Relaxed structures from a DFT study of Ru on Ga's site in GaP (F-43m)

They can include metastable forms and reference structures, such as a clean host or a free molecule. Learned potentials proposed many of the starting structures, and made any amorphous part.

A periodic cell (Ga26P27Ru, charge -1), relaxed in r2SCAN:
54
Lattice="-8.178 0 8.178 0 8.178 8.178 -8.178 8.178 0" pbc="T T T"
Ga -2.69 0.006 2.691
Ga -2.701 5.399 2.708
Ga -8.184 5.516 2.694
Ga -8.13 10.856 2.734
Ga -5.387 8.155 2.792
P -4.087 4.07 4.092
P -6.793 6.798 4.118
P -9.534 9.535 4.102
Ga -2.79 8.16 5.385
Ga -5.488 0.008 5.487
Ga -5.469 5.4 5.479
Ga -8.17 8.171 5.458
Ga -10.895 10.906 5.46
P -6.828 4.017 6.83
P -9.533 6.8 6.824
P -4.106 6.8 6.8
P -12.255 9.537 6.821
P -6.814 9.547 6.818
P -9.539 12.282 6.815
Ga -2.739 10.865 8.131
Ru -8.187 0.221 8.169
Ga -8.177 5.413 8.177
Ga -13.666 5.516 8.174
Ga -2.68 5.52 8.187
Ga -10.9 8.171 8.186
Ga -5.455 8.17 8.17
Ga -13.628 10.852 8.226
Ga -8.175 10.923 8.18
P -9.403 15.127 9.424
P -9.523 4.018 9.528
P -6.823 6.801 9.532
P -9.539 9.547 9.54
P -4.1 9.536 9.536
P -12.251 12.288 9.538
P -6.813 12.283 9.546
P -12.24 6.797 9.563
P -14.932 9.386 9.612
Ga -8.184 8.172 10.899
Ga -10.905 10.914 10.905
Ga -5.458 10.906 10.897
Ga -13.627 13.632 10.906
P -9.556 6.8 12.246
P -9.543 12.291 12.246
P -6.82 9.538 12.255
P -12.268 9.563 12.265
P -14.993 12.289 12.285
P -12.268 15.011 12.267
Ga -13.628 10.915 13.629
Ga -8.226 10.865 13.615
Ga -10.909 13.632 13.624
Ga -8.169 5.52 13.672
P -9.624 9.435 14.905
P -12.286 12.292 14.991
P -15.112 15.126 15.127

A periodic cell (Ga26P27Ru, charge -1, atomic moments summing to 1.4 μB), relaxed in r2SCAN:
54
Lattice="-8.178 0 8.178 0 8.178 8.178 -8.178 8.178 0" pbc="T T T"
P -4.089 4.084 4.09
P -6.81 6.812 4.082
P -9.532 9.543 4.081
Ga -8.173 8.177 5.444
Ga -10.91 10.893 5.448
Ga -5.452 5.457 5.453
Ga -8.176 13.629 5.462
P -6.815 4.093 6.817
P -9.542 6.819 6.815
P -4.078 6.813 6.81
P -12.278 9.542 6.826
P -6.81 9.539 6.813
P -9.547 12.252 6.809
Ru -8.173 0.02 8.181
Ga -8.177 5.458 8.179
Ga -10.914 8.177 8.183
Ga -5.441 8.177 8.173
Ga -13.646 10.908 8.201
Ga -8.178 10.904 8.178
Ga -10.889 13.633 8.181
Ga -5.467 13.632 8.173
P -9.54 4.093 9.54
P -12.277 6.813 9.546
P -6.811 6.82 9.544
P -15.012 9.52 9.531
P -9.544 9.539 9.545
P -4.077 9.542 9.532
P -12.265 12.273 9.548
P -6.809 12.252 9.547
P -9.451 14.992 9.459
Ga -8.158 2.733 10.893
Ga -10.905 5.457 10.902
Ga -13.643 8.207 10.895
Ga -8.183 8.177 10.913
Ga -10.911 10.906 10.912
Ga -5.447 10.894 10.907
Ga -13.624 13.635 10.91
Ga -8.182 13.629 10.893
Ga -10.856 16.348 10.858
P -9.546 6.812 12.275
P -12.265 9.542 12.268
P -6.823 9.543 12.276
P -14.985 12.272 12.269
P -9.547 12.272 12.267
P -12.266 15.017 12.268
Ga -10.889 8.21 13.641
Ga -13.621 10.906 13.623
Ga -8.2 10.908 13.644
Ga -10.908 13.634 13.624
Ga -13.677 16.348 13.676
P -9.517 9.517 15.009
P -12.265 12.273 14.987
P -15.081 14.991 15.075
Ga -10.886 10.906 16.331

A periodic cell (Ga26P27Ru, charge +1), relaxed in r2SCAN:
54
Lattice="-8.178 0 8.178 0 8.178 8.178 -8.178 8.178 0" pbc="T T T"
Ga -2.723 2.731 0.035
Ga -5.436 5.447 0.031
Ga -2.74 0.036 2.738
Ga -5.449 2.737 2.731
Ga -0.031 2.735 2.725
Ga -8.15 5.447 2.74
Ga -2.73 5.456 2.731
Ga -5.447 8.165 2.73
P -4.088 4.093 4.09
P -6.815 6.822 4.097
P -9.54 9.543 4.098
Ga -5.438 0.036 5.438
Ga -2.73 2.736 5.448
Ga -0.029 5.448 5.437
Ga -5.449 5.456 5.445
Ga -2.728 8.166 5.45
Ga -8.148 2.731 5.455
Ga -10.894 5.455 5.462
Ga -8.178 8.183 5.458
Ga -5.455 10.9 5.457
P -6.816 4.102 6.814
P -9.538 6.819 6.817
P -4.1 6.821 6.813
P -12.258 9.542 6.816
P -6.816 9.543 6.817
P -9.54 12.262 6.816
Ga -5.453 2.736 8.143
Ga -2.742 5.448 8.146
Ga -8.178 5.463 8.178
Ga -10.897 8.184 8.178
Ga -5.459 8.183 8.178
Ga -8.178 10.904 8.177
Ru -8.172 16.308 8.182
P -9.54 4.103 9.542
P -12.256 6.821 9.542
P -6.816 6.819 9.54
P -15.047 9.494 9.485
P -9.538 9.543 9.54
P -4.099 9.543 9.543
P -6.815 12.261 9.541
P -9.517 15.022 9.514
P -12.27 12.259 9.55
Ga -5.461 5.457 10.895
Ga -8.177 8.184 10.898
Ga -10.899 10.9 10.901
P -9.54 6.821 12.259
P -6.814 9.542 12.26
P -12.266 9.556 12.268
P -14.983 12.26 12.264
P -9.548 12.26 12.271
P -12.265 14.976 12.268
P -12.26 12.258 14.987
P -15.016 15.022 15.019
P -9.481 9.488 15.054

A periodic cell (Ga26P27Ru, charge -3), relaxed in r2SCAN:
54
Lattice="-8.178 0 8.178 0 8.178 8.178 -8.178 8.178 0" pbc="T T T"
P -4.1 4.062 4.08
P -6.818 6.787 4.064
P -9.532 9.535 4.059
Ga -8.176 8.162 5.422
Ga -10.923 10.861 5.445
Ga -5.466 5.442 5.458
Ga -8.147 13.631 5.494
P -6.83 4.064 6.814
P -9.555 6.811 6.805
P -4.067 6.79 6.804
P -12.313 9.527 6.827
P -6.81 9.528 6.797
P -9.559 12.235 6.797
Ga -5.522 13.644 8.122
Ru -8.186 0.119 8.173
Ga -8.187 5.441 8.171
Ga -10.945 8.158 8.182
Ga -5.43 8.165 8.158
Ga -13.677 10.886 8.249
Ga -8.187 10.894 8.171
Ga -10.852 13.635 8.213
P -9.372 15.021 9.375
P -9.544 4.064 9.526
P -12.307 6.788 9.541
P -6.82 6.816 9.532
P -15.013 9.487 9.544
P -9.564 9.525 9.543
P -4.064 9.533 9.515
P -6.818 12.247 9.537
P -12.272 12.278 9.545
Ga -8.227 13.635 10.849
Ga -10.815 16.299 10.805
Ga -10.906 5.442 10.886
Ga -13.664 8.22 10.885
Ga -8.196 8.166 10.919
Ga -16.291 10.893 10.873
Ga -10.937 10.903 10.923
Ga -5.46 10.869 10.887
Ga -13.625 13.626 10.908
P -9.55 6.787 12.278
P -12.272 9.52 12.263
P -6.841 9.541 12.28
P -14.985 12.279 12.264
P -9.566 12.279 12.255
P -12.278 15.037 12.255
Ga -10.884 8.218 13.637
Ga -13.61 10.904 13.599
Ga -8.267 10.893 13.647
Ga -10.934 13.625 13.602
Ga -13.74 16.299 13.705
P -9.534 9.485 14.981
P -12.278 12.278 14.975
P -15.18 15.024 15.142
Ga -10.875 10.885 16.264

A periodic cell (Ga26P27Ru, charge -3, atomic moments summing to 1.3 μB), relaxed in r2SCAN:
54
Lattice="-8.178 0 8.178 0 8.178 8.178 -8.178 8.178 0" pbc="T T T"
P -4.086 4.079 4.09
P -6.806 6.801 4.087
P -9.542 9.531 4.09
Ga -8.17 8.17 5.444
Ga -5.47 5.431 5.473
Ga -10.889 10.905 5.465
P -6.815 4.027 6.823
P -9.535 6.798 6.821
P -4.082 6.8 6.81
P -12.268 9.534 6.812
P -6.81 9.544 6.817
P -9.54 12.297 6.819
Ru -8.192 0.192 8.165
Ga -8.179 5.403 8.176
Ga -10.916 8.17 8.184
Ga -5.439 8.171 8.174
Ga -13.643 10.842 8.248
Ga -8.175 10.932 8.181
Ga -10.846 13.698 8.245
P -9.42 15.121 9.439
P -9.534 4.026 9.539
P -6.822 6.798 9.533
P -9.543 9.545 9.542
P -4.082 9.533 9.546
P -12.26 12.28 9.537
P -6.811 12.298 9.543
P -12.269 6.8 9.552
P -14.974 9.449 9.569
Ga -10.88 5.432 10.886
Ga -13.621 8.208 10.915
Ga -8.184 8.171 10.911
Ga -16.288 10.845 10.896
Ga -10.919 10.917 10.92
Ga -5.464 10.902 10.892
Ga -13.621 13.617 10.911
Ga -8.24 13.695 10.853
Ga -10.86 16.3 10.868
P -9.544 6.802 12.273
P -12.267 9.539 12.266
P -6.811 9.531 12.27
P -14.993 12.281 12.274
P -9.539 12.281 12.257
P -12.268 14.99 12.267
Ga -10.916 8.207 13.616
Ga -13.613 10.917 13.615
Ga -8.239 10.857 13.633
Ga -10.914 13.612 13.621
Ga -16.291 13.695 13.687
Ga -13.671 16.302 13.671
P -9.58 9.487 14.944
P -12.277 12.28 14.997
P -15.102 15.122 15.109
Ga -10.896 10.853 16.29
Ga -13.683 13.697 16.293

A periodic cell (Ga26P27Ru, charge -2, atomic moments summing to 0.7 μB), relaxed in r2SCAN:
54
Lattice="-8.178 0 8.178 0 8.178 8.178 -8.178 8.178 0" pbc="T T T"
P -4.083 4.071 4.089
P -6.794 6.795 4.091
P -9.521 9.536 4.083
Ga -8.163 8.165 5.441
Ga -5.458 5.426 5.472
Ga -10.897 10.886 5.452
P -6.818 4.04 6.821
P -9.533 6.804 6.817
P -4.076 6.795 6.807
P -12.269 9.537 6.826
P -6.801 9.537 6.807
P -9.538 12.256 6.807
Ru -8.182 0.173 8.163
Ga -8.169 5.426 8.173
Ga -10.91 8.167 8.184
Ga -5.435 8.166 8.166
Ga -13.64 10.869 8.239
Ga -8.172 10.905 8.176
Ga -10.837 13.671 8.203
P -9.376 15.078 9.407
P -9.524 4.046 9.53
P -6.809 6.805 9.537
P -9.541 9.536 9.545
P -4.071 9.536 9.523
P -12.246 12.285 9.538
P -6.804 12.256 9.545
P -12.263 6.797 9.551
P -14.961 9.447 9.579
Ga -10.833 16.334 10.841
Ga -10.882 5.426 10.886
Ga -13.606 8.19 10.926
Ga -8.18 8.168 10.909
Ga -16.291 10.874 10.892
Ga -10.91 10.91 10.914
Ga -5.444 10.886 10.897
Ga -13.611 13.628 10.912
Ga -8.192 13.664 10.859
P -9.539 12.286 12.249
P -9.543 6.797 12.265
P -12.26 9.54 12.264
P -6.82 9.538 12.268
P -14.982 12.284 12.275
P -12.262 15.024 12.268
Ga -10.92 8.188 13.603
Ga -13.61 10.911 13.615
Ga -8.233 10.878 13.628
Ga -10.909 13.626 13.617
Ga -16.325 13.664 13.673
Ga -13.691 16.336 13.692
P -9.583 9.481 14.933
P -12.277 12.288 14.987
P -15.132 15.071 15.135
Ga -10.889 10.882 16.29
Ga -13.675 13.667 16.331

A periodic cell (Ga26P27Ru, charge -2, atomic moments summing to 2 μB), relaxed in r2SCAN:
54
Lattice="-8.178 0 8.178 0 8.178 8.178 -8.178 8.178 0" pbc="T T T"
P -4.081 4.091 4.087
P -6.808 6.814 4.075
P -9.538 9.538 4.081
Ga -8.171 8.176 5.44
Ga -5.452 5.459 5.454
Ga -10.895 10.904 5.454
P -6.806 4.075 6.811
P -9.535 6.809 6.813
P -4.071 6.812 6.812
P -12.267 9.538 6.81
P -6.806 9.542 6.811
P -9.535 12.277 6.811
Ga -8.171 5.438 8.175
Ga -10.909 8.176 8.177
Ga -5.436 8.176 8.174
Ga -13.645 10.877 8.212
Ga -8.172 10.917 8.175
Ga -10.876 13.649 8.212
Ru -8.172 16.347 8.176
P -9.535 4.076 9.542
P -12.273 6.812 9.538
P -6.808 6.81 9.54
P -15.022 9.5 9.506
P -9.535 9.54 9.54
P -4.077 9.538 9.543
P -12.265 12.262 9.536
P -6.807 12.277 9.54
P -9.5 15.021 9.508
Ga -10.893 5.461 10.895
Ga -13.645 8.222 10.878
Ga -8.174 8.175 10.912
Ga -16.313 10.878 10.883
Ga -10.908 10.91 10.912
Ga -5.451 10.905 10.898
Ga -13.619 13.619 10.906
Ga -8.209 13.65 10.881
Ga -10.879 16.321 10.883
P -9.534 6.811 12.277
P -12.259 9.537 12.264
P -6.806 9.538 12.271
P -14.986 12.263 12.259
P -9.533 12.262 12.27
P -12.261 14.988 12.264
Ga -10.874 8.222 13.65
Ga -13.611 10.911 13.615
Ga -8.21 10.877 13.648
Ga -16.312 13.649 13.649
Ga -10.903 13.618 13.622
Ga -13.643 16.322 13.646
P -9.5 9.501 15.026
P -12.255 12.262 14.992
P -15.02 15.022 15.023
Ga -10.878 10.879 16.317
Ga -13.646 13.65 16.314

A periodic cell (Ga63P64Ru, charge -1), relaxed in r2SCAN:
128
Lattice="-10.904 0 10.904 0 10.904 10.904 -10.904 10.904 0" pbc="T T T"
Ga -2.707 5.414 2.709
Ga -8.185 5.464 2.721
Ga -10.913 8.247 2.685
Ga -13.584 10.902 2.682
Ga -10.859 13.578 2.721
Ga -8.097 10.902 2.81
P -4.088 4.083 4.09
P -6.813 6.812 4.092
P -9.523 9.537 4.106
P -12.261 12.264 4.095
Ga -13.628 8.183 5.447
Ga -5.452 0.002 5.452
Ga -5.451 5.452 5.454
Ga -8.182 8.165 5.465
Ga -10.897 10.901 5.454
Ga -5.453 10.902 5.452
Ga -13.624 13.627 5.451
P -6.815 4.082 6.817
P -9.542 6.797 6.83
P -4.088 6.813 6.816
P -12.265 9.539 6.821
P -6.816 9.535 6.819
P -14.993 12.268 6.817
P -9.54 12.271 6.821
P -12.268 14.997 6.818
Ga -2.808 10.904 8.096
Ga -8.195 5.414 8.198
Ga -16.363 8.183 8.182
Ga -10.905 8.171 8.182
Ga -5.46 8.167 8.185
Ga -13.63 10.905 8.18
Ga -8.178 10.903 8.179
Ga -16.359 13.627 8.185
Ga -10.903 13.638 8.181
Ga -13.622 16.368 8.187
P -12.263 6.802 9.546
P -6.827 6.798 9.544
P -14.988 9.539 9.544
P -9.542 9.538 9.543
P -4.1 9.539 9.528
P -17.716 12.264 9.548
P -12.266 12.27 9.544
P -6.819 12.271 9.54
P -14.991 14.997 9.541
P -9.544 15.003 9.547
P -12.267 17.741 9.542
P -9.554 4.032 9.555
Ru -10.911 0.233 10.899
Ga -10.904 5.422 10.905
Ga -19.127 8.247 10.896
Ga -13.627 8.171 10.904
Ga -8.181 8.172 10.906
Ga -2.676 8.251 10.916
Ga -16.355 10.9 10.912
Ga -10.904 10.905 10.905
Ga -5.453 10.902 10.898
Ga -13.629 13.637 10.907
Ga -8.179 13.637 10.904
Ga -16.346 16.364 10.909
Ga -10.903 16.381 10.907
Ga -19.092 13.576 10.95
P -12.13 20.583 12.144
P -12.253 4.032 12.255
P -14.98 6.797 12.267
P -9.545 6.802 12.264
P -17.705 9.537 12.285
P -12.266 9.538 12.267
P -6.819 9.539 12.266
P -20.375 12.128 12.343
P -14.988 12.27 12.269
P -9.542 12.27 12.267
P -4.092 12.264 12.261
P -17.718 14.993 12.272
P -12.263 15.003 12.265
P -6.816 14.997 12.27
P -14.974 17.749 12.256
P -9.539 17.741 12.271
Ga -16.345 8.166 13.626
Ga -10.903 8.171 13.628
Ga -5.446 8.183 13.628
Ga -13.63 10.903 13.631
Ga -8.178 10.905 13.631
Ga -16.345 13.642 13.635
Ga -10.905 13.637 13.63
Ga -5.449 13.627 13.625
Ga -19.078 16.357 13.635
Ga -13.622 16.38 13.623
P -12.265 6.798 14.982
P -14.991 9.535 14.992
P -9.543 9.539 14.99
P -17.677 12.293 15.036
P -12.269 12.271 14.99
P -6.815 12.269 14.994
P -20.44 14.995 14.997
P -14.985 15.019 14.985
P -9.54 14.997 14.993
P -17.718 17.729 14.994
P -12.257 17.748 14.976
P -14.976 20.456 14.977
Ga -13.624 8.168 16.347
Ga -13.636 13.642 16.346
Ga -10.91 16.366 16.346
Ga -8.181 8.182 16.363
Ga -10.91 10.902 16.355
Ga -19.078 13.642 16.368
Ga -8.184 13.627 16.36
Ga -21.803 16.364 16.367
Ga -16.356 16.366 16.357
P -12.281 9.539 17.708
P -15.037 12.293 17.677
P -9.547 12.264 17.717
P -17.729 15.02 17.729
P -12.274 14.999 17.713
P -20.457 17.749 17.739
P -14.994 17.73 17.719
P -17.735 20.456 17.736
Ga -10.893 8.25 19.131
Ga -16.367 13.643 19.077
Ga -10.95 13.586 19.083
Ga -19.091 16.381 19.092
Ga -13.635 16.358 19.078
Ga -19.127 21.805 19.128
P -12.35 12.157 20.357
P -14.998 14.998 20.44
P -17.737 17.749 20.457
P -20.572 20.584 20.581
Ga -13.627 13.585 21.763
Ga -16.366 16.365 21.804

A periodic cell (Ga63P64Ru, charge +1), relaxed in r2SCAN:
128
Lattice="-10.904 0 10.904 0 10.904 10.904 -10.904 10.904 0" pbc="T T T"
Ga -2.724 2.725 0.024
Ga -5.449 5.449 0.006
Ga -8.172 8.174 0.02
Ga -2.732 0.025 2.731
Ga -5.455 2.731 2.729
Ga -0.024 2.727 2.724
Ga -8.175 5.449 2.729
Ga -2.731 5.455 2.73
Ga -10.885 8.173 2.731
Ga -5.449 8.175 2.731
Ga -8.178 10.888 2.725
P -4.09 4.088 4.089
P -6.815 6.814 4.088
P -9.54 9.54 4.092
P -12.266 12.265 4.095
Ga -8.176 2.731 5.449
Ga -0.008 5.45 5.449
Ga -2.731 8.175 5.449
Ga -5.452 0.012 5.452
Ga -2.729 2.73 5.454
Ga -10.898 5.449 5.455
Ga -5.452 5.453 5.451
Ga -13.628 8.179 5.455
Ga -8.174 8.175 5.454
Ga -10.903 10.902 5.456
Ga -5.451 10.904 5.452
Ga -8.18 13.627 5.454
P -6.814 4.088 6.814
P -9.541 6.814 6.814
P -4.089 6.813 6.815
P -12.267 9.54 6.816
P -6.814 9.542 6.813
P -14.992 12.267 6.816
P -9.541 12.265 6.816
P -12.266 14.992 6.815
Ga -8.172 0.025 8.172
Ga -10.882 2.725 8.18
Ga -5.449 2.731 8.175
Ga -2.729 5.449 8.174
Ga -13.628 5.453 8.179
Ga -8.174 5.455 8.172
Ga -16.352 8.179 8.18
Ga -10.903 8.178 8.178
Ga -5.455 8.175 8.172
Ga -0.021 8.174 8.172
Ga -13.629 10.904 8.178
Ga -8.178 10.902 8.178
Ga -2.725 10.887 8.179
Ga -10.905 13.628 8.178
Ga -5.455 13.627 8.18
Ga -8.181 16.352 8.18
P -9.541 4.096 9.54
P -12.267 6.815 9.54
P -6.815 6.814 9.54
P -14.991 9.54 9.541
P -9.541 9.54 9.541
P -4.095 9.54 9.54
P -17.712 12.265 9.541
P -12.267 12.266 9.541
P -6.817 12.265 9.541
P -14.993 14.992 9.542
P -9.542 14.99 9.541
P -12.266 17.713 9.541
Ga -8.179 2.727 10.879
Ga -5.455 5.45 10.896
Ga -10.904 5.459 10.904
Ga -13.629 8.178 10.905
Ga -8.179 8.178 10.902
Ga -2.732 8.174 10.881
Ga -16.351 10.902 10.904
Ga -10.904 10.903 10.904
Ga -5.458 10.902 10.903
Ga -13.63 13.629 10.903
Ga -8.179 13.629 10.905
Ga -10.904 16.351 10.904
Ru -10.902 21.777 10.906
P -20.502 12.215 12.208
P -12.231 20.486 12.228
P -12.267 4.096 12.267
P -14.993 6.814 12.267
P -9.541 6.816 12.267
P -17.714 9.54 12.268
P -12.267 9.54 12.267
P -6.817 9.539 12.267
P -14.992 12.265 12.267
P -9.541 12.266 12.267
P -4.097 12.265 12.266
P -17.727 14.984 12.269
P -12.266 14.99 12.266
P -6.816 14.992 12.266
P -14.99 17.72 12.27
P -9.542 17.713 12.266
Ga -8.18 5.454 13.628
Ga -10.906 8.178 13.629
Ga -5.456 8.179 13.627
Ga -13.63 10.902 13.629
Ga -8.179 10.904 13.629
Ga -16.354 13.627 13.627
Ga -10.903 13.629 13.629
Ga -13.627 16.351 13.627
P -12.267 6.815 14.993
P -14.994 9.542 14.994
P -9.541 9.539 14.991
P -17.726 12.271 14.986
P -12.267 12.265 14.991
P -6.816 12.267 14.992
P -20.442 14.984 14.985
P -14.993 14.992 14.993
P -9.542 14.992 14.993
P -17.719 17.717 14.993
P -12.271 17.72 14.99
P -14.99 20.441 14.99
Ga -8.18 8.179 16.352
Ga -10.905 10.902 16.35
Ga -13.628 13.627 16.354
Ga -16.356 16.356 16.356
P -12.268 9.54 17.714
P -14.985 12.271 17.727
P -9.542 12.265 17.712
P -17.719 14.992 17.718
P -12.27 14.983 17.727
P -20.442 17.72 17.721
P -14.993 17.717 17.719
P -17.721 20.44 17.721
P -14.984 14.983 20.442
P -17.722 17.72 20.441
P -12.207 12.211 20.506
P -20.482 20.485 20.482

A periodic cell (Ga63P64Ru, charge -2, atomic moments summing to 0.7 μB), relaxed in r2SCAN:
128
Lattice="-10.904 0 10.904 0 10.904 10.904 -10.904 10.904 0" pbc="T T T"
P -4.085 4.088 4.086
P -6.814 6.815 4.091
P -9.532 9.541 4.087
P -12.257 12.269 4.077
Ga -10.898 10.904 5.441
Ga -13.621 13.623 5.441
Ga -5.452 0.001 5.453
Ga -5.451 5.453 5.452
Ga -8.184 8.181 5.453
P -6.817 4.088 6.818
P -9.541 6.81 6.821
P -4.088 6.815 6.815
P -12.266 9.545 6.816
P -6.813 9.54 6.816
P -14.993 12.272 6.816
P -9.539 12.271 6.815
P -12.269 14.994 6.813
Ga -8.193 5.434 8.195
Ga -16.365 8.185 8.179
Ga -10.906 8.178 8.178
Ga -5.448 8.182 8.187
Ga -13.631 10.907 8.178
Ga -8.175 10.908 8.176
Ga -16.371 13.621 8.189
Ga -10.902 13.636 8.176
Ga -13.625 16.362 8.184
P -12.266 6.813 9.541
P -6.819 6.811 9.542
P -14.993 9.546 9.544
P -9.54 9.543 9.541
P -4.079 9.543 9.535
P -12.266 12.272 9.542
P -6.813 12.27 9.54
P -14.996 14.993 9.539
P -9.541 14.998 9.542
P -12.27 17.727 9.538
P -9.55 4.062 9.552
P -17.736 12.268 9.554
Ru -10.92 0.185 10.884
Ga -10.904 5.44 10.905
Ga -13.63 8.177 10.902
Ga -8.177 8.179 10.906
Ga -16.37 10.904 10.911
Ga -10.904 10.907 10.904
Ga -5.437 10.905 10.898
Ga -13.633 13.636 10.906
Ga -8.175 13.636 10.902
Ga -16.346 16.367 10.913
Ga -10.903 16.375 10.905
Ga -13.571 19.139 10.93
Ga -19.108 13.599 10.96
P -12.108 20.535 12.132
P -12.255 4.062 12.259
P -14.988 6.811 12.266
P -9.54 6.814 12.268
P -17.727 9.542 12.277
P -12.267 9.543 12.267
P -6.814 9.546 12.265
P -20.423 12.191 12.302
P -14.994 12.27 12.268
P -9.542 12.271 12.266
P -4.071 12.268 12.256
P -17.713 15.005 12.269
P -12.266 14.998 12.266
P -6.811 14.993 12.269
P -14.98 17.742 12.259
P -9.536 17.726 12.273
Ga -13.614 5.435 13.614
Ga -16.358 8.182 13.623
Ga -10.902 8.178 13.63
Ga -5.441 8.186 13.629
Ga -13.633 10.907 13.632
Ga -8.177 10.908 13.63
Ga -21.755 13.602 13.611
Ga -16.355 13.642 13.635
Ga -10.905 13.636 13.633
Ga -5.437 13.621 13.619
Ga -19.074 16.36 13.638
Ga -13.628 16.374 13.628
Ga -8.182 16.361 13.625
Ga -10.924 19.129 13.586
Ga -13.553 21.782 13.557
Ga -19.06 10.935 13.657
P -12.266 6.811 14.988
P -14.994 9.541 14.994
P -9.541 9.545 14.992
P -17.694 12.284 15.018
P -12.268 12.27 14.993
P -6.814 12.272 14.992
P -20.442 15.007 15.001
P -14.987 15.009 14.988
P -9.539 14.995 14.997
P -17.714 17.736 14.995
P -12.263 17.738 14.984
P -14.972 20.465 14.973
Ga -10.914 16.369 16.345
Ga -13.63 19.089 16.347
Ga -13.623 8.182 16.357
Ga -16.358 10.918 16.354
Ga -10.909 10.905 16.367
Ga -19.076 13.641 16.356
Ga -13.635 13.641 16.356
Ga -8.187 13.622 16.368
Ga -21.799 16.367 16.365
Ga -16.356 16.364 16.356
Ga -19.081 19.088 16.365
P -12.272 9.541 17.723
P -15.02 12.282 17.691
P -9.55 12.267 17.733
P -17.723 15.008 17.724
P -12.27 15.01 17.709
P -20.45 17.738 17.727
P -14.996 17.735 17.716
P -17.74 20.465 17.74
Ga -13.657 10.931 19.05
Ga -16.355 13.641 19.077
Ga -10.952 13.611 19.095
Ga -19.082 16.374 19.083
Ga -13.638 16.36 19.075
Ga -21.783 19.131 19.131
Ga -19.157 21.781 19.157
P -12.32 12.23 20.385
P -15.003 15.01 20.443
P -17.729 17.74 20.45
P -20.59 20.528 20.592
Ga -13.611 13.611 21.757
Ga -16.367 16.369 21.797
Ga -19.132 19.131 21.785

A periodic cell (Ga63P64Ru, atomic moments summing to 0.7 μB), relaxed in r2SCAN:
128
Lattice="-10.904 0 10.904 0 10.904 10.904 -10.904 10.904 0" pbc="T T T"
Ga -5.456 5.456 0.002
Ga -8.197 8.206 0.01
Ga -2.703 0.014 2.704
Ga -5.452 2.727 2.727
Ga -8.177 5.452 2.727
Ga -10.895 8.204 2.71
Ga -5.447 8.175 2.727
Ga -10.898 13.603 2.715
Ga -8.143 10.896 2.762
P -4.087 4.088 4.088
P -6.814 6.814 4.09
P -9.534 9.541 4.099
P -12.265 12.268 4.096
Ga -10.903 5.456 5.449
Ga -2.726 8.176 5.448
Ga -5.452 0.008 5.452
Ga -8.177 2.728 5.451
Ga -2.727 2.728 5.453
Ga -5.452 5.452 5.452
Ga -0.003 5.456 5.455
Ga -13.629 8.177 5.451
Ga -8.177 8.175 5.458
Ga -10.901 10.903 5.456
Ga -5.453 10.904 5.451
P -6.816 4.088 6.817
P -9.542 6.812 6.82
P -4.089 6.815 6.814
P -12.268 9.538 6.815
P -6.816 9.541 6.817
P -14.99 12.265 6.818
P -9.539 12.27 6.816
P -12.266 14.992 6.817
Ga -2.762 10.903 8.141
Ga -8.201 0.014 8.2
Ga -5.451 2.727 8.177
Ga -8.183 5.444 8.183
Ga -13.63 5.45 8.178
Ga -2.727 5.453 8.177
Ga -16.357 8.178 8.179
Ga -10.905 8.178 8.18
Ga -5.455 8.176 8.178
Ga -0.009 8.211 8.202
Ga -13.629 10.901 8.18
Ga -8.179 10.905 8.179
Ga -10.902 13.632 8.18
P -9.547 4.072 9.546
P -12.267 6.812 9.542
P -6.819 6.813 9.542
P -14.993 9.538 9.541
P -9.542 9.54 9.542
P -4.095 9.544 9.534
P -17.713 12.267 9.544
P -12.268 12.268 9.54
P -6.816 12.27 9.54
P -14.992 14.992 9.542
P -9.539 14.999 9.539
P -12.268 17.721 9.54
Ru -10.911 0.083 10.897
Ga -10.904 5.447 10.904
Ga -5.449 5.456 10.901
Ga -13.628 8.178 10.903
Ga -8.18 8.178 10.905
Ga -2.699 8.213 10.894
Ga -16.353 10.903 10.907
Ga -10.905 10.906 10.904
Ga -5.455 10.904 10.901
Ga -19.095 13.602 10.91
Ga -13.628 13.632 10.906
Ga -8.18 13.632 10.902
Ga -2.72 13.61 10.895
Ga -10.904 16.36 10.904
P -12.18 20.522 12.197
P -12.262 4.072 12.261
P -14.988 6.812 12.266
P -9.541 6.811 12.267
P -17.71 9.541 12.275
P -12.266 9.54 12.266
P -6.814 9.539 12.267
P -20.437 12.172 12.279
P -14.993 12.27 12.269
P -9.541 12.267 12.267
P -4.094 12.268 12.264
P -17.724 14.985 12.267
P -12.269 14.999 12.269
P -6.815 14.992 12.266
P -14.979 17.737 12.262
P -9.539 17.72 12.27
Ga -13.625 5.444 13.625
Ga -8.179 5.45 13.629
Ga -10.903 8.178 13.628
Ga -5.451 8.178 13.629
Ga -13.629 10.905 13.629
Ga -8.18 10.901 13.628
Ga -16.355 13.631 13.634
Ga -10.906 13.632 13.628
Ga -13.63 16.364 13.63
P -12.265 6.813 14.989
P -14.991 9.541 14.992
P -9.541 9.539 14.993
P -17.703 12.273 15.009
P -12.268 12.27 14.992
P -6.818 12.265 14.99
P -20.444 14.986 14.989
P -14.991 15 14.992
P -9.542 14.992 14.992
P -17.72 17.719 14.992
P -12.263 17.733 14.982
P -14.981 20.448 14.981
Ga -8.18 8.178 16.357
Ga -10.906 10.904 16.353
Ga -19.078 13.631 16.357
Ga -13.633 13.631 16.355
Ga -16.357 16.359 16.355
P -12.274 9.544 17.712
P -15.012 12.274 17.7
P -9.544 12.269 17.714
P -17.72 15 17.72
P -12.268 14.991 17.719
P -20.45 17.736 17.733
P -14.993 17.719 17.719
P -17.731 20.448 17.731
Ga -16.357 13.631 19.079
Ga -10.913 13.611 19.086
Ga -19.082 16.364 19.082
P -12.287 12.199 20.421
P -14.992 14.99 20.444
P -17.731 17.734 20.449
P -20.519 20.522 20.53
